Relaxed structures: Ca4Al3Si

In Ca4Al3Si, one Si atom in 4 was replaced by Zn, Ga or As. All runs used one cell of 32 atoms, in which the atoms and the lattice relaxed.

Ca4Al3Si (Pmm2), relaxed in r2SCAN (our DFT code):
{"group": "Pmm2", "cell": {"a": 4.296, "b": 4.425, "c": 11.423}, "sites": [["Al", "1a", 0, 0, 0.7061], ["Al", "1b", 0, 0.5, 0.1982], ["Al", "1c", 0.5, 0, 0.5746], ["Ca", "1a", 0, 0, 0.9982], ["Ca", "1b", 0, 0.5, 0.493], ["Ca", "1c", 0.5, 0, 0.2758], ["Ca", "1d", 0.5, 0.5, 0.7904], ["Si", "1d", 0.5, 0.5, 0.0718]]}

Ca4Al3Si (Pmm2), relaxed in PBEsol (our DFT code):
{"group": "Pmm2", "cell": {"a": 4.264, "b": 4.342, "c": 11.343}, "sites": [["Al", "1a", 0, 0, 0.199], ["Al", "1b", 0, 0.5, 0.7071], ["Al", "1d", 0.5, 0.5, 0.573], ["Ca", "1a", 0, 0, 0.4917], ["Ca", "1b", 0, 0.5, 0.9977], ["Ca", "1c", 0.5, 0, 0.7917], ["Ca", "1d", 0.5, 0.5, 0.2765], ["Si", "1c", 0.5, 0, 0.0715]]}

Ca4Al3Si (Pmm2), relaxed in BEEF-vdW (VASP):
{"group": "Pmm2", "cell": {"a": 4.291, "b": 4.438, "c": 11.442}, "sites": [["Al", "1a", 0, 0, 0.199], ["Al", "1b", 0, 0.5, 0.7073], ["Al", "1d", 0.5, 0.5, 0.5731], ["Ca", "1a", 0, 0, 0.4926], ["Ca", "1b", 0, 0.5, 0.9982], ["Ca", "1c", 0.5, 0, 0.7903], ["Ca", "1d", 0.5, 0.5, 0.2765], ["Si", "1c", 0.5, 0, 0.0712]]}

Ca4Al3Si (Pmm2), relaxed in HSE06 (our DFT code):
{"group": "Pmm2", "cell": {"a": 4.299, "b": 4.416, "c": 11.472}, "sites": [["Al", "1a", 0, 0, 0.7057], ["Al", "1b", 0, 0.5, 0.1979], ["Al", "1c", 0.5, 0, 0.5747], ["Ca", "1a", 0, 0, 0.9976], ["Ca", "1b", 0, 0.5, 0.492], ["Ca", "1c", 0.5, 0, 0.2768], ["Ca", "1d", 0.5, 0.5, 0.7911], ["Si", "1d", 0.5, 0.5, 0.0723]]}

Zn substituting for Si in Ca4Al3Si (Pmm2), 1 in 4, relaxed in r2SCAN (our DFT code):
{"group": "Fmm2", "cell": {"a": 8.794, "b": 17.357, "c": 22.903}, "sites": [["Al", "8b", 0.25, 0.25, 0.0874], ["Al", "8c", 0, 0.1238, 0.7755], ["Al", "8c", 0, 0.1277, 0.2774], ["Al", "8d", 0.2482, 0, 0.0879], ["Al", "16e", 0.2479, 0.1249, 0.0222], ["Ca", "4a", 0, 0, 0.4825], ["Ca", "4a", 0, 0, 0.9785], ["Ca", "8b", 0.25, 0.25, 0.237], ["Ca", "8c", 0, 0.1251, 0.6283], ["Ca", "8c", 0, 0.1252, 0.1291], ["Ca", "8c", 0, 0.2492, 0.4803], ["Ca", "8d", 0.2488, 0, 0.7359], ["Ca", "16e", 0.249, 0.1284, 0.8764], ["Si", "4a", 0, 0, 0.839], ["Si", "8c", 0, 0.2476, 0.8377], ["Zn", "4a", 0, 0, 0.3363]]}

Zn substituting for Si in Ca4Al3Si (Pmm2), 1 in 4, relaxed in PBEsol (our DFT code):
{"group": "Fmm2", "cell": {"a": 8.557, "b": 17.29, "c": 22.794}, "sites": [["Al", "8b", 0.25, 0.25, 0.4122], ["Al", "8c", 0, 0.1241, 0.7249], ["Al", "8c", 0, 0.128, 0.2234], ["Al", "8d", 0.2461, 0, 0.4118], ["Al", "16e", 0.2459, 0.1249, 0.478], ["Ca", "4a", 0, 0, 0.0182], ["Ca", "4a", 0, 0, 0.5228], ["Ca", "8b", 0.25, 0.25, 0.2639], ["Ca", "8c", 0, 0.1246, 0.8711], ["Ca", "8c", 0, 0.1258, 0.3696], ["Ca", "8c", 0, 0.2486, 0.0205], ["Ca", "8d", 0.2499, 0, 0.2645], ["Ca", "16e", 0.2491, 0.1288, 0.6229], ["Si", "4a", 0, 0, 0.6609], ["Si", "8c", 0, 0.2479, 0.6621], ["Zn", "4a", 0, 0, 0.1626]]}

Zn substituting for Si in Ca4Al3Si (Pmm2), 1 in 4, relaxed in BEEF-vdW (VASP):
{"group": "Fmm2", "cell": {"a": 8.784, "b": 17.414, "c": 22.96}, "sites": [["Al", "8b", 0.25, 0.25, 0.4121], ["Al", "8c", 0, 0.1238, 0.725], ["Al", "8c", 0, 0.1288, 0.2237], ["Al", "8d", 0.2474, 0, 0.4117], ["Al", "16e", 0.247, 0.125, 0.4781], ["Ca", "4a", 0, 0, 0.0167], ["Ca", "4a", 0, 0, 0.5217], ["Ca", "8b", 0.25, 0.25, 0.2637], ["Ca", "8c", 0, 0.125, 0.8716], ["Ca", "8c", 0, 0.1255, 0.3705], ["Ca", "8c", 0, 0.2489, 0.0196], ["Ca", "8d", 0.2493, 0, 0.7646], ["Ca", "16e", 0.2484, 0.1293, 0.6234], ["Si", "4a", 0, 0, 0.6607], ["Si", "8c", 0, 0.2475, 0.6622], ["Zn", "4a", 0, 0, 0.1619]]}

Zn substituting for Si in Ca4Al3Si (Pmm2), 1 in 4, relaxed in HSE06 (our DFT code):
{"group": "Fmm2", "cell": {"a": 8.803, "b": 17.374, "c": 22.997}, "sites": [["Al", "8b", 0.25, 0.25, 0.0875], ["Al", "8c", 0, 0.1236, 0.7757], ["Al", "8c", 0, 0.1283, 0.2772], ["Al", "8d", 0.2479, 0, 0.0878], ["Al", "16e", 0.2469, 0.125, 0.0223], ["Ca", "4a", 0, 0, 0.4833], ["Ca", "4a", 0, 0, 0.978], ["Ca", "8b", 0.25, 0.25, 0.2365], ["Ca", "8c", 0, 0.1251, 0.6285], ["Ca", "8c", 0, 0.1254, 0.1295], ["Ca", "8c", 0, 0.249, 0.4803], ["Ca", "8d", 0.2483, 0, 0.7351], ["Ca", "16e", 0.2486, 0.1293, 0.8767], ["Si", "4a", 0, 0, 0.8388], ["Si", "8c", 0, 0.2471, 0.8373], ["Zn", "4a", 0, 0, 0.3365]]}

Ga substituting for Si in Ca4Al3Si (Pmm2), 1 in 4, relaxed in r2SCAN (our DFT code):
{"group": "Fmm2", "cell": {"a": 8.898, "b": 17.251, "c": 22.828}, "sites": [["Al", "8b", 0.25, 0.25, 0.0872], ["Al", "8c", 0, 0.1244, 0.7755], ["Al", "8c", 0, 0.1263, 0.2767], ["Al", "8d", 0.2491, 0, 0.0875], ["Al", "16e", 0.2483, 0.1251, 0.0224], ["Ca", "4a", 0, 0, 0.4815], ["Ca", "4a", 0, 0, 0.9792], ["Ca", "8b", 0.25, 0.25, 0.2371], ["Ca", "8c", 0, 0.1251, 0.6281], ["Ca", "8c", 0, 0.1253, 0.1286], ["Ca", "8c", 0, 0.2494, 0.48], ["Ca", "8d", 0.249, 0, 0.7367], ["Ca", "16e", 0.2487, 0.1262, 0.8759], ["Ga", "4a", 0, 0, 0.3401], ["Si", "4a", 0, 0, 0.8384], ["Si", "8c", 0, 0.2487, 0.8384]]}

Ga substituting for Si in Ca4Al3Si (Pmm2), 1 in 4, relaxed in PBEsol (our DFT code):
{"group": "Fmm2", "cell": {"a": 8.669, "b": 17.175, "c": 22.716}, "sites": [["Al", "8b", 0.25, 0.25, 0.088], ["Al", "8c", 0, 0.1245, 0.7751], ["Al", "8c", 0, 0.1265, 0.276], ["Al", "8d", 0.2481, 0, 0.0882], ["Al", "16e", 0.2473, 0.1251, 0.0219], ["Ca", "4a", 0, 0, 0.4811], ["Ca", "4a", 0, 0, 0.9781], ["Ca", "8b", 0.25, 0.25, 0.2365], ["Ca", "8c", 0, 0.125, 0.6287], ["Ca", "8c", 0, 0.1255, 0.1297], ["Ca", "8c", 0, 0.2491, 0.4794], ["Ca", "8d", 0.2493, 0, 0.736], ["Ca", "16e", 0.2486, 0.1269, 0.8764], ["Ga", "4a", 0, 0, 0.3405], ["Si", "4a", 0, 0, 0.8385], ["Si", "8c", 0, 0.2488, 0.8384]]}

Ga substituting for Si in Ca4Al3Si (Pmm2), 1 in 4, relaxed in BEEF-vdW (VASP):
{"group": "Fmm2", "cell": {"a": 8.882, "b": 17.299, "c": 22.899}, "sites": [["Al", "8b", 0.25, 0.25, 0.0879], ["Al", "8c", 0, 0.1243, 0.775], ["Al", "8c", 0, 0.127, 0.2758], ["Al", "8d", 0.2484, 0, 0.0881], ["Al", "16e", 0.2477, 0.1251, 0.0219], ["Ca", "4a", 0, 0, 0.4824], ["Ca", "4a", 0, 0, 0.9789], ["Ca", "8b", 0.25, 0.25, 0.2365], ["Ca", "8c", 0, 0.1251, 0.6283], ["Ca", "8c", 0, 0.1255, 0.129], ["Ca", "8c", 0, 0.2492, 0.4801], ["Ca", "8d", 0.249, 0, 0.7361], ["Ca", "16e", 0.248, 0.1271, 0.8761], ["Ga", "4a", 0, 0, 0.3411], ["Si", "4a", 0, 0, 0.8386], ["Si", "8c", 0, 0.2486, 0.8385]]}

Ga substituting for Si in Ca4Al3Si (Pmm2), 1 in 4, relaxed in HSE06 (our DFT code):
{"group": "Fmm2", "cell": {"a": 8.876, "b": 17.27, "c": 22.955}, "sites": [["Al", "8b", 0.25, 0.25, 0.0874], ["Al", "8c", 0, 0.1243, 0.7757], ["Al", "8c", 0, 0.1265, 0.2766], ["Al", "8d", 0.2489, 0, 0.0875], ["Al", "16e", 0.2478, 0.1251, 0.0225], ["Ca", "4a", 0, 0, 0.4814], ["Ca", "4a", 0, 0, 0.9786], ["Ca", "8b", 0.25, 0.25, 0.2366], ["Ca", "8c", 0, 0.1251, 0.6286], ["Ca", "8c", 0, 0.1255, 0.1292], ["Ca", "8c", 0, 0.2494, 0.4797], ["Ca", "8d", 0.2489, 0, 0.7361], ["Ca", "16e", 0.2485, 0.1266, 0.8762], ["Ga", "4a", 0, 0, 0.34], ["Si", "4a", 0, 0, 0.838], ["Si", "8c", 0, 0.2485, 0.838]]}

As substituting for Si in Ca4Al3Si (Pmm2), 1 in 4, relaxed in r2SCAN (our DFT code):
{"group": "Fmm2", "cell": {"a": 8.84, "b": 17.179, "c": 22.813}, "sites": [["Al", "8b", 0.25, 0.25, 0.4119], ["Al", "8c", 0, 0.1248, 0.7245], ["Al", "8c", 0, 0.1273, 0.2257], ["Al", "8d", 0.2498, 0, 0.9119], ["Al", "16e", 0.249, 0.1249, 0.9786], ["As", "4a", 0, 0, 0.1587], ["Ca", "4a", 0, 0, 0.0192], ["Ca", "4a", 0, 0, 0.52], ["Ca", "8b", 0.25, 0.25, 0.2626], ["Ca", "8c", 0, 0.1244, 0.3719], ["Ca", "8c", 0, 0.125, 0.8714], ["Ca", "8c", 0, 0.25, 0.52], ["Ca", "8d", 0.2491, 0, 0.2627], ["Ca", "16e", 0.2492, 0.1261, 0.6242], ["Si", "4a", 0, 0, 0.6603], ["Si", "8c", 0, 0.2499, 0.1607]]}

As substituting for Si in Ca4Al3Si (Pmm2), 1 in 4, relaxed in PBEsol (our DFT code):
{"group": "Fmm2", "cell": {"a": 8.665, "b": 17.049, "c": 22.682}, "sites": [["Al", "8b", 0.25, 0.25, 0.4113], ["Al", "8c", 0, 0.1249, 0.7248], ["Al", "8c", 0, 0.1272, 0.2261], ["Al", "8d", 0.2496, 0, 0.9112], ["Al", "16e", 0.2489, 0.1249, 0.9789], ["As", "4a", 0, 0, 0.1586], ["Ca", "4a", 0, 0, 0.0199], ["Ca", "4a", 0, 0, 0.5206], ["Ca", "8b", 0.25, 0.25, 0.2633], ["Ca", "8c", 0, 0.1244, 0.3712], ["Ca", "8c", 0, 0.125, 0.8707], ["Ca", "8c", 0, 0.2499, 0.5207], ["Ca", "8d", 0.2493, 0, 0.2632], ["Ca", "16e", 0.2493, 0.126, 0.6238], ["Si", "4a", 0, 0, 0.66], ["Si", "8c", 0, 0.2498, 0.1605]]}

As substituting for Si in Ca4Al3Si (Pmm2), 1 in 4, relaxed in BEEF-vdW (VASP):
{"group": "Fmm2", "cell": {"a": 8.873, "b": 17.175, "c": 22.864}, "sites": [["Al", "8b", 0.25, 0.25, 0.0888], ["Al", "8c", 0, 0.1248, 0.775], ["Al", "8c", 0, 0.1275, 0.2738], ["Al", "8d", 0.2498, 0, 0.0887], ["Al", "16e", 0.2494, 0.125, 0.521], ["As", "4a", 0, 0, 0.342], ["Ca", "4a", 0, 0, 0.4817], ["Ca", "4a", 0, 0, 0.9801], ["Ca", "8b", 0.25, 0.25, 0.2368], ["Ca", "8c", 0, 0.1245, 0.1282], ["Ca", "8c", 0, 0.125, 0.6286], ["Ca", "8c", 0, 0.2499, 0.4802], ["Ca", "8d", 0.2497, 0, 0.2366], ["Ca", "16e", 0.2483, 0.1266, 0.8759], ["Si", "4a", 0, 0, 0.84], ["Si", "8c", 0, 0.2499, 0.3395]]}

As substituting for Si in Ca4Al3Si (Pmm2), 1 in 4, relaxed in HSE06 (our DFT code):
{"group": "Fmm2", "cell": {"a": 8.831, "b": 17.192, "c": 22.9}, "sites": [["Al", "8b", 0.25, 0.25, 0.088], ["Al", "8c", 0, 0.1247, 0.7755], ["Al", "8c", 0, 0.1272, 0.2743], ["Al", "8d", 0.25, 0, 0.088], ["Al", "16e", 0.249, 0.1249, 0.5217], ["As", "4a", 0, 0, 0.3411], ["Ca", "4a", 0, 0, 0.4807], ["Ca", "4a", 0, 0, 0.9797], ["Ca", "8b", 0.25, 0.25, 0.237], ["Ca", "8c", 0, 0.1244, 0.1285], ["Ca", "8c", 0, 0.125, 0.629], ["Ca", "8c", 0, 0.25, 0.9798], ["Ca", "8d", 0.2493, 0, 0.2367], ["Ca", "16e", 0.2492, 0.1263, 0.8761], ["Si", "4a", 0, 0, 0.8395], ["Si", "8c", 0, 0.2499, 0.3391]]}
